Relaxed structures: SrZnAsF

The outermost plane of As on both faces of a (100) film of SrZnAsF was replaced by P, Sb or Bi. The film has 16 atoms in its cell. They relaxed, at the in-plane lattice that an earlier step gave it.

A (100) film of SrZnAsF, about 8 Å thick, relaxed in PBEsol (GPAW):
16
Lattice="4.0747 0 0 0 9.0232 0 0 0 19.1041" pbc="T T F"
F 0 4.146 6.412
As 2.037 7.732 6.365
Sr 2.037 2.961 6.706
Zn 0 8.918 6.774
Sr 0 5.846 8.324
F 2.037 4.493 8.514
As 0 1.625 8.635
Zn 2.037 9.018 8.561
Zn 0 0.005 10.543
As 2.037 7.398 10.469
F 0 4.53 10.59
Sr 2.037 3.177 10.78
Zn 2.037 0.105 12.33
Sr 0 6.062 12.398
As 0 1.291 12.739
F 2.037 4.877 12.693

A (100) film of SrZnAsF, about 8 Å thick, with P for the outermost As, relaxed in PBEsol (GPAW):
16
Lattice="4.0747 0 0 0 9.0232 0 0 0 19.3837" pbc="T T F"
F 0 4.167 6.56
P 2.037 7.714 6.673
Sr 2.037 2.989 6.857
Zn 0 8.813 6.88
Sr 0 5.858 8.474
As 0 1.593 8.717
F 2.037 4.495 8.671
Zn 2.037 9.009 8.714
Zn 0 0.014 10.67
F 0 4.528 10.713
As 2.037 7.43 10.667
Sr 2.037 3.165 10.91
Zn 2.037 0.21 12.504
Sr 0 6.035 12.527
P 0 1.31 12.711
F 2.037 4.856 12.823

A (100) film of SrZnAsF, about 8 Å thick, with Sb for the outermost As, relaxed in PBEsol (GPAW):
16
Lattice="4.0747 0 0 0 9.0232 0 0 0 19.3837" pbc="T T F"
Sb 2.037 7.795 6.202
F 0 4.111 6.559
Sr 2.037 2.92 6.831
Zn 0 0.039 6.979
Sr 0 5.816 8.449
F 2.037 4.48 8.64
Zn 2.037 0.017 8.681
As 0 1.669 8.869
As 2.037 7.354 10.514
F 0 4.543 10.744
Zn 0 9.007 10.703
Sr 2.037 3.207 10.935
Zn 2.037 8.984 12.405
Sr 0 6.103 12.552
F 2.037 4.912 12.825
Sb 0 1.229 13.182

A (100) film of SrZnAsF, about 8 Å thick, with Bi for the outermost As, relaxed in PBEsol (GPAW):
16
Lattice="4.0747 0 0 0 9.0232 0 0 0 19.3837" pbc="T T F"
Bi 2.037 7.82 6.046
F 0 4.108 6.559
Sr 2.037 2.906 6.833
Zn 0 0.08 7
Sr 0 5.812 8.451
F 2.037 4.482 8.636
Zn 2.037 0.016 8.658
As 0 1.677 8.903
As 2.037 7.347 10.48
F 0 4.541 10.748
Zn 0 9.007 10.726
Sr 2.037 3.211 10.933
Zn 2.037 8.943 12.384
Sr 0 6.117 12.55
F 2.037 4.915 12.824
Bi 0 1.203 13.338
